Computed properties of Mg3Cu4In (I4/mmm)

Mg3Cu4In was derived from Mg3Pd4Al (I4/mmm) by replacing Pd by Cu, then replacing Al by In.

Structure relaxed by r2SCAN in a DFT program. Relaxed separately: the hybrid HSE06 and PBEsol.

Computing times, on virtual CPUs of a shared AMD EPYC server
Method | k-points | One run
r2SCAN | 8×8×8 | 39 s on 1 CPU
PBEsol | 8×8×8 | 40 s on 1 CPU
r2SCAN+SOC | 8×8×8 | 61 s on 2 CPUs
HSE06 | 7×7×7 | 28 s on 8 CPUs
One run is the wall time to compute the 8-atom cell from scratch, at fixed geometry with those k-points, plus any analysis of its bands, orbitals and charges, which differs between methods.

HSE06 tends to make a metal's bands too wide and its moments too large, so a GGA is often nearer to measurement. The density of states is a broadened average over interpolated bands, and can be 20% or more from the value at the Fermi level itself.

The crystal is tetragonal (I4/mmm). Its primitive cell in JSON:
{"lattice_angstrom": [[0.0, -4.4376, 0.0], [-4.4376, 0.0, 0.0], [2.2188, -2.2188, -6.2474]], "species": ["Mg", "Mg", "Mg", "In", "Cu", "Cu", "Cu", "Cu"], "fractional": [[0.0, 0.0, 0.0], [0.2507, 0.7493, 0.4987], [0.7493, 0.2507, 0.5013], [0.5, 0.5, 0.0], [0.6273, 0.8727, 0.7454], [0.3727, 0.1273, 0.2546], [0.1273, 0.3727, 0.7454], [0.8727, 0.6273, 0.2546]]}

Property | Method and value
Formation energy (eV/atom) | r2SCAN gives −0.083, HSE06 gives −0.130, PBEsol gives −0.076
Volume per atom (Å³) | r2SCAN gives 15.38, HSE06 gives 15.86, PBEsol gives 15.21
Bulk modulus (GPa) | r2SCAN gives 85, HSE06 gives 75, PBEsol gives 85
Density of states at E_F (states/eV per atom) | r2SCAN gives 0.22, HSE06 gives 0.20, PBEsol gives 0.23
Shear modulus (GPa) | r2SCAN gives 51, PBEsol gives 48

It has no band gap in r2SCAN. It has none in HSE06 either.

At 0 K, PBEsol finds no imaginary vibration at the zone centre.